SrMnSiO4 (P212121)

The starting structure is that of SrPbGeO4 (P212121), with Pb replaced by Mn, and Ge replaced by Si.

Method
VASP relaxed the atoms and the lattice in PBE+U, with PBE PAW potentials (O, Si, Mn_pv, Sr_sv), a 520 eV cutoff, Gaussian smearing of 0.05 eV, U = 3.9 eV on Mn d and 4×4×2 k-points along the computed cell's own vectors. r2SCAN was run once at that geometry, with no U, from the same starting spins. The spins are collinear and spin–orbit coupling is left out, so no moment has an orbital part. An atom's moment is the part within a sphere round it, so the atoms' moments needn't add up to the cell's. In a test, such moments on V to Ni lay typically 0.2 to 0.4 μB from measured ordered moments. In a test, a search of spin orders like the one below ended with antiparallel spins for three in four known antiferromagnets, and with parallel ones for seven in eight ferromagnets.

Computing times, on virtual CPUs of a shared Intel Xeon server
Method | k-points | Work | Runs | Total CPU time
PBE+U (VASP) | 4×4×2 | 1 cell of 28 atoms, relaxed | 6 | 5.1 h
r2SCAN (VASP) | 4×4×2 | 1 cell of 28 atoms, fixed geometry | 1 | 98 min
A total includes any relaxation, mostly from another method's geometry, and further runs for band edges, spin states, other properties or references, whose cells and meshes can differ.

The atoms moved far, or the cell changed much in shape, as it relaxed. So its bonds may not be those of the starting structure. The PBE+U formation energy is against the pure elements, each relaxed by the same method but with no U on Mn. It includes the fitted corrections of Wang et al. (2021) that the Materials Project uses: −0.687 eV for each O and −1.668 eV for each Mn. In a test on known compounds, such values lay typically 0.05 eV per atom from measured enthalpies, and over 0.18 in one case of ten. It doesn't show whether the crystal is stable against other compounds.

Structure
The crystal is orthorhombic (P212121). Its 28-atom cell in JSON:
{"lattice_angstrom": [[5.736, 0.0, 0.0], [0.0, 6.4449, 0.0], [0.0, 0.0, 10.731]], "species": ["O", "O", "O", "O", "O", "O", "O", "O", "O", "O", "O", "O", "O", "O", "O", "O", "Si", "Si", "Si", "Si", "Mn", "Mn", "Mn", "Mn", "Sr", "Sr", "Sr", "Sr"], "fractional": [[0.4124, 0.1062, 0.0309], [0.9124, 0.3938, 0.9691], [0.0876, 0.8938, 0.5309], [0.5876, 0.6062, 0.4691], [0.7494, 0.9583, 0.1904], [0.2494, 0.5417, 0.8096], [0.7506, 0.0417, 0.6904], [0.2506, 0.4583, 0.3096], [0.4545, 0.7001, 0.0628], [0.9545, 0.7999, 0.9372], [0.0455, 0.2999, 0.5628], [0.5455, 0.2001, 0.4372], [0.2915, 0.9304, 0.2515], [0.7915, 0.5696, 0.7485], [0.2085, 0.0696, 0.7515], [0.7085, 0.4304, 0.2485], [0.4875, 0.9232, 0.1383], [0.9875, 0.5768, 0.8617], [0.0125, 0.0768, 0.6383], [0.5125, 0.4232, 0.3617], [0.4279, 0.8938, 0.4326], [0.9279, 0.6062, 0.5674], [0.0721, 0.1062, 0.9326], [0.5721, 0.3938, 0.0674], [0.5203, 0.8354, 0.8398], [0.0203, 0.6646, 0.1602], [0.9797, 0.1646, 0.3398], [0.4797, 0.3354, 0.6602]]}

Spin moments in μB, in the same order of atoms:
PBE+U: 0.01 −0.01 0.01 −0.01 0.00 0.00 0.00 0.00 −0.02 0.02 −0.02 0.02 0.02 −0.02 0.02 −0.02 0.00 0.00 0.00 0.00 4.60 −4.60 4.60 −4.60 0.00 0.00 0.00 0.00
r2SCAN: 0.01 −0.01 0.01 −0.01 0.01 −0.01 0.01 −0.01 −0.03 0.03 −0.03 0.03 0.04 −0.04 0.04 −0.04 0.00 0.00 0.00 0.00 4.51 −4.51 4.51 −4.51 0.00 0.00 0.00 0.00

Results
Property | Method and value
Net spin moment of the 28-atom cell | PBE+U gives 0.00 μB, r2SCAN gives 0.00 μB
Formation energy | PBE+U gives −2.983 eV/atom
Volume | PBE+U gives 14.17 Å³ per atom

In PBE+U the state given has antiparallel spins that cancel, and a gap at the computed k-points. Its spins started with sizes of 5 μB on Mn. The crystal was first relaxed from a start with parallel spins, and two other patterns of signs were then tried at that geometry. The lower lay 12 meV per atom of Mn below the first state, so it was relaxed in its turn and is the one given. The first had parallel spins, with a net moment of 20.00 μB for this cell. An order that wasn't tried may lie lower. The relaxation kept the symmetry of the atoms and their starting spins. Any distortions of under 0.02 Å were then averaged out.